Relaxed structures: Y3Fe4Ga4

One point defect at a time was put into Y3Fe4Ga4: Ga-on-Fe antisite; Ga vacancy; Y vacancy. The perfect cell has 33 atoms. Its lattice was held, and the atoms relaxed.

Y3Fe4Ga4 (I-42m), spin-polarized, relaxed in r2SCAN:
{"group": "I-42m", "cell": {"a": 7.445, "c": 7.445}, "sites": [["Fe", "8i", 0.1125, 0.1125, 0.887], ["Ga", "8i", 0.2025, 0.2025, 0.2025], ["Y", "2b", 0, 0, 0.5], ["Y", "4c", 0, 0.5, 0]]}

Y3Fe4Ga4 (started in I-42m), spin-polarized, relaxed in PBEsol:
{"group": "I-43m", "cell": {"a": 7.251}, "sites": [["Fe", "8c", 0.1131, 0.1131, 0.8869], ["Ga", "8c", 0.2026, 0.2026, 0.2026], ["Y", "6b", 0, 0, 0.5]]}

A neutral Ga-on-Fe antisite in Y3Fe4Ga4 (I-42m), 33-atom cell, spin-polarized, relaxed in r2SCAN:
33
Lattice="-7.445 0 0 0 0 -7.445 -3.7225 -11.1675 3.7225" pbc="T T T"
Fe -6.633 -0.818 -6.483
Ga -1.547 -1.425 -5.898
Ga -2.186 -5.137 -5.259
Ga -5.214 -2.27 -5.278
Fe -4.541 -4.609 -4.611
Fe -2.854 -2.86 -4.591
Y -3.542 -7.472 -3.903
Y -7.299 -7.44 -3.743
Y -7.431 -3.773 -3.657
Y -7.464 -11.133 -3.632
Fe -4.535 -10.276 -2.91
Fe -2.834 -4.609 -2.904
Ga -4.647 -2.856 -2.798
Ga -5.13 -5.427 -2.315
Ga -9.685 -9.648 -2.177
Ga -2.167 -2.27 -2.231
Ga -5.952 -8.985 -1.493
Ga -8.898 -5.937 -1.549
Ga -6.043 -1.511 -1.402
Fe -8.252 -8.286 -0.86
Fe -6.613 -6.512 -0.832
Fe -0.962 -0.818 -0.812
Y -3.702 -7.44 -0.146
Y -3.813 -11.133 0.019
Y -3.788 -3.773 -0.014
Y -7.523 -11.159 0.078
Y -7.557 -3.717 0.112
Fe -6.585 -8.286 0.807
Fe -8.29 -6.596 0.845
Ga -8.962 -8.903 1.517
Ga -5.896 -5.937 1.453
Ga -5.268 -9.648 2.24
Fe -10.312 -10.351 2.867

A neutral Ga-on-Fe antisite in Y3Fe4Ga4 (I-42m), 33-atom cell, spin-polarized, relaxed in PBEsol:
33
Lattice="-7.2514 0 0 0 0 -7.2514 -3.6257 -10.877 3.6257" pbc="T T T"
Fe -6.451 -0.805 -6.366
Ga -1.438 -1.529 -5.813
Ga -5.04 -2.175 -5.214
Ga -2.157 -5.142 -5.095
Fe -4.431 -4.468 -4.483
Fe -2.794 -2.793 -4.458
Y -7.26 -3.672 -3.757
Y -3.603 -7.308 -3.649
Y -7.229 -7.24 -3.608
Y -7.245 -10.866 -3.499
Fe -4.43 -10.065 -2.821
Fe -2.768 -4.468 -2.821
Ga -4.54 -2.759 -2.711
Ga -5.057 -5.216 -2.194
Ga -2.037 -2.175 -2.211
Ga -9.419 -9.418 -2.113
Ga -5.79 -8.758 -1.461
Ga -8.71 -5.795 -1.454
Ga -5.857 -1.32 -1.394
Fe -8.056 -8.077 -0.82
Fe -6.42 -6.463 -0.831
Fe -0.885 -0.805 -0.801
Y -7.189 -3.643 -0.062
Y -3.753 -10.866 -0.006
Y -3.643 -7.24 -0.023
Y -3.495 -3.672 0.009
Y -7.344 -10.798 0.092
Fe -6.432 -8.077 0.805
Fe -8.06 -6.378 0.809
Ga -8.749 -8.607 1.497
Ga -5.798 -5.795 1.458
Ga -5.138 -9.418 2.168
Fe -10.068 -9.977 2.816

A neutral Ga vacancy in Y3Fe4Ga4 (I-42m), 33-atom cell, spin-polarized, relaxed in r2SCAN:
32
Lattice="-7.445 0 0 0 0 -7.445 -3.7225 -11.1675 3.7225" pbc="T T T"
Fe -6.617 -0.718 -6.583
Ga -1.459 -1.582 -5.986
Ga -5.157 -2.199 -5.371
Ga -2.407 -5.483 -5.038
Fe -2.829 -3.011 -4.616
Fe -4.654 -4.433 -4.531
Y -3.355 -0.006 -4.09
Y -7.518 -3.957 -4.013
Y -7.765 -7.683 -3.762
Y -6.985 -0.366 -3.457
Y -4.036 -7.344 -3.409
Fe -4.666 -10.353 -2.779
Fe -2.914 -4.433 -2.791
Fe -4.628 -2.609 -2.817
Ga -2.074 -2.199 -2.288
Ga -9.708 -9.628 -2.116
Ga -5.301 -4.89 -2.144
Ga -5.911 -8.746 -1.534
Ga -8.958 -5.886 -1.458
Fe -6.528 -6.49 -0.917
Fe -8.292 -8.206 -0.791
Fe -0.862 -0.718 -0.828
Y -3.988 -0.366 -0.46
Y -7.175 -3.486 -0.27
Y -3.432 -3.957 0.073
Y -3.683 -7.683 0.32
Fe -6.654 -8.206 0.847
Fe -8.345 -6.54 0.9
Ga -8.814 -9.301 1.369
Ga -5.987 -5.886 1.513
Ga -5.329 -9.628 2.263
Fe -10.431 -10.011 2.986

A neutral Ga vacancy in Y3Fe4Ga4 (I-42m), 33-atom cell, spin-polarized, relaxed in PBEsol:
32
Lattice="-7.2514 0 0 0 0 -7.2514 -3.6257 -10.877 3.6257" pbc="T T T"
Fe -6.481 -0.757 -6.401
Ga -1.472 -1.548 -5.779
Ga -5.06 -2.151 -5.175
Ga -2.293 -5.268 -4.959
Fe -4.503 -4.385 -4.398
Fe -2.849 -2.836 -4.403
Y -7.312 -3.75 -3.893
Y -7.416 -7.356 -3.647
Y -3.801 -7.264 -3.45
Y -6.922 -0.26 -3.4
Fe -4.544 -10.093 -2.707
Fe -2.853 -4.385 -2.749
Fe -4.527 -2.628 -2.724
Ga -2.076 -2.151 -2.191
Ga -9.388 -9.423 -2.106
Ga -5.131 -4.968 -2.121
Ga -5.765 -8.53 -1.487
Ga -8.738 -5.73 -1.442
Fe -8.093 -8.012 -0.805
Fe -6.449 -6.351 -0.802
Fe -0.85 -0.757 -0.77
Y -6.969 -10.837 -0.282
Y -6.944 -3.392 -0.307
Y -3.852 -0.26 -0.329
Y -3.358 -3.75 0.061
Y -3.605 -7.356 0.165
Fe -6.447 -8.012 0.841
Fe -8.09 -6.366 0.838
Ga -8.641 -8.887 1.39
Ga -5.81 -5.73 1.486
Ga -5.145 -9.423 2.137
Fe -10.117 -9.948 2.866

A neutral Y vacancy in Y3Fe4Ga4 (I-42m), 33-atom cell, spin-polarized, relaxed in r2SCAN:
{"group": "I222", "cell": {"a": 7.445, "b": 7.445, "c": 22.335}, "sites": [["Fe", "8k", 0.1144, 0.1214, 0.0366], ["Fe", "8k", 0.1203, 0.1161, 0.3695], ["Fe", "8k", 0.1237, 0.1201, 0.701], ["Ga", "8k", 0.1781, 0.2299, 0.6001], ["Ga", "8k", 0.2024, 0.2046, 0.936], ["Ga", "8k", 0.2275, 0.1853, 0.2705], ["Y", "2b", 0, 0.5, 0.5], ["Y", "2c", 0, 0, 0.5], ["Y", "4i", 0, 0, 0.1685], ["Y", "4j", 0, 0.5, 0.1262], ["Y", "4j", 0, 0.5, 0.3117]]}

A neutral Y vacancy in Y3Fe4Ga4 (I-42m), 33-atom cell, spin-polarized, relaxed in PBEsol:
{"group": "I222", "cell": {"a": 7.251, "b": 7.251, "c": 21.754}, "sites": [["Fe", "8k", 0.1123, 0.1118, 0.705], ["Fe", "8k", 0.1126, 0.1117, 0.0384], ["Fe", "8k", 0.1154, 0.1095, 0.3709], ["Ga", "8k", 0.1875, 0.217, 0.5999], ["Ga", "8k", 0.1973, 0.2216, 0.9367], ["Ga", "8k", 0.2149, 0.1946, 0.2672], ["Y", "2b", 0, 0.5, 0.5], ["Y", "2c", 0, 0, 0.5], ["Y", "4i", 0, 0, 0.166], ["Y", "4j", 0, 0.5, 0.1489], ["Y", "4j", 0, 0.5, 0.3233]]}
